Relaxed structures: CdZn2O3

Biaxial strain was applied to CdZn2O3 in the (001) plane. Positive strain is tensile. Indices refer to the conventional cell of the ordered crystal (Imm2). The atoms and the rest of the lattice relaxed, so that the only stress is the imposed one.

CdZn2O3 (Imm2), relaxed in PBEsol:
{"group": "Imm2", "cell": {"a": 3.302, "b": 10.014, "c": 4.729}, "sites": [["Cd", "2a", 0, 0, 0.9933], ["O", "2b", 0, 0.5, 0.7947], ["O", "4d", 0, 0.1802, 0.7305], ["Zn", "4d", 0, 0.3301, 0.0005]]}

CdZn2O3 (Imm2), -1.5% biaxial strain in the (001) plane, relaxed in PBEsol:
{"group": "Imm2", "cell": {"a": 3.252, "b": 9.864, "c": 4.841}, "sites": [["Cd", "2a", 0, 0, 0.9941], ["O", "2b", 0, 0.5, 0.7933], ["O", "4d", 0, 0.1803, 0.7309], ["Zn", "4d", 0, 0.3301, 0.0004]]}

CdZn2O3 (Imm2), -0.75% biaxial strain in the (001) plane, relaxed in PBEsol:
{"group": "Imm2", "cell": {"a": 3.277, "b": 9.939, "c": 4.786}, "sites": [["Cd", "2a", 0, 0, 0.9937], ["O", "2b", 0, 0.5, 0.794], ["O", "4d", 0, 0.1803, 0.7307], ["Zn", "4d", 0, 0.3301, 0.0005]]}

CdZn2O3 (Imm2), +0.75% biaxial strain in the (001) plane, relaxed in PBEsol:
{"group": "Imm2", "cell": {"a": 3.327, "b": 10.089, "c": 4.672}, "sites": [["Cd", "2a", 0, 0, 0.0071], ["O", "2b", 0, 0.5, 0.2044], ["O", "4d", 0, 0.1801, 0.2698], ["Zn", "4d", 0, 0.3301, 0.9995]]}

CdZn2O3 (Imm2), +1.5% biaxial strain in the (001) plane, relaxed in PBEsol:
{"group": "Imm2", "cell": {"a": 3.351, "b": 10.164, "c": 4.613}, "sites": [["Cd", "2a", 0, 0, 0.9925], ["O", "2b", 0, 0.5, 0.7965], ["O", "4d", 0, 0.18, 0.73], ["Zn", "4d", 0, 0.3301, 0.0006]]}

CdZn2O3 (Imm2), +1.5% biaxial strain in the (001) plane, other dimensions held, relaxed in PBEsol:
{"group": "Imm2", "cell": {"a": 3.351, "b": 10.164, "c": 4.729}, "sites": [["Cd", "2a", 0, 0, 0.9939], ["O", "2b", 0, 0.5, 0.7949], ["O", "4d", 0, 0.1799, 0.7305], ["Zn", "4d", 0, 0.3301, 0]]}
